Relaxed structures: TaNbW2

In TaNbW2, every Nb atom was replaced by Ti, V or Mo. Each began in the structure of TaNbW2, and the atoms and the lattice relaxed within its symmetry.

TaNbW2 (Pmmm), relaxed in r2SCAN (VASP):
{"group": "Pmmm", "cell": {"a": 3.223, "b": 4.55, "c": 4.586}, "sites": [["Nb", "1g", 0, 0.5, 0.5], ["Ta", "1f", 0.5, 0.5, 0], ["W", "1a", 0, 0, 0], ["W", "1d", 0.5, 0, 0.5]]}

TaNbW2 (Pmmm), relaxed in WC (GPAW):
{"group": "Pmmm", "cell": {"a": 3.207, "b": 4.537, "c": 4.55}, "sites": [["Nb", "1g", 0, 0.5, 0.5], ["Ta", "1f", 0.5, 0.5, 0], ["W", "1a", 0, 0, 0], ["W", "1d", 0.5, 0, 0.5]]}

TaTiW2 (Pmmm), relaxed in r2SCAN (VASP):
{"group": "Pmmm", "cell": {"a": 3.188, "b": 4.511, "c": 4.576}, "sites": [["Ta", "1f", 0.5, 0.5, 0], ["Ti", "1g", 0, 0.5, 0.5], ["W", "1a", 0, 0, 0], ["W", "1d", 0.5, 0, 0.5]]}

TaTiW2 (Pmmm), relaxed in WC (GPAW):
{"group": "Pmmm", "cell": {"a": 3.167, "b": 4.493, "c": 4.54}, "sites": [["Ta", "1f", 0.5, 0.5, 0], ["Ti", "1g", 0, 0.5, 0.5], ["W", "1a", 0, 0, 0], ["W", "1d", 0.5, 0, 0.5]]}

TaVW2 (Pmmm), relaxed in PBEsol (ABINIT):
{"group": "Pmmm", "cell": {"a": 3.14, "b": 4.439, "c": 4.444}, "sites": [["Ta", "1f", 0.5, 0.5, 0], ["V", "1g", 0, 0.5, 0.5], ["W", "1a", 0, 0, 0], ["W", "1d", 0.5, 0, 0.5]]}

TaVW2 (Pmmm), relaxed in WC (GPAW):
{"group": "Pmmm", "cell": {"a": 3.147, "b": 4.446, "c": 4.45}, "sites": [["Ta", "1d", 0.5, 0, 0.5], ["V", "1g", 0, 0.5, 0.5], ["W", "1a", 0, 0, 0], ["W", "1f", 0.5, 0.5, 0]]}

TaMoW2 (Pmmm), relaxed in WC (GPAW):
{"group": "Pmmm", "cell": {"a": 3.181, "b": 4.481, "c": 4.513}, "sites": [["Mo", "1g", 0, 0.5, 0.5], ["Ta", "1d", 0.5, 0, 0.5], ["W", "1a", 0, 0, 0], ["W", "1f", 0.5, 0.5, 0]]}

TaMoW2 (Pmmm), held on the lattice of TaNbW2, relaxed in r2SCAN (VASP):
{"group": "Pmmm", "cell": {"a": 3.223, "b": 4.55, "c": 4.585}, "sites": [["Mo", "1g", 0, 0.5, 0.5], ["Ta", "1f", 0.5, 0.5, 0], ["W", "1a", 0, 0, 0], ["W", "1d", 0.5, 0, 0.5]]}

TaMoW2 (Pmmm), held on the lattice of TaNbW2, relaxed in PBEsol (ABINIT):
{"group": "Pmmm", "cell": {"a": 3.202, "b": 4.529, "c": 4.548}, "sites": [["Mo", "1g", 0, 0.5, 0.5], ["Ta", "1f", 0.5, 0.5, 0], ["W", "1a", 0, 0, 0], ["W", "1d", 0.5, 0, 0.5]]}

TaMoW2 (Pmmm), held on the lattice of TaNbW2, relaxed in WC (GPAW):
{"group": "Pmmm", "cell": {"a": 3.207, "b": 4.537, "c": 4.55}, "sites": [["Mo", "1g", 0, 0.5, 0.5], ["Ta", "1f", 0.5, 0.5, 0], ["W", "1a", 0, 0, 0], ["W", "1d", 0.5, 0, 0.5]]}
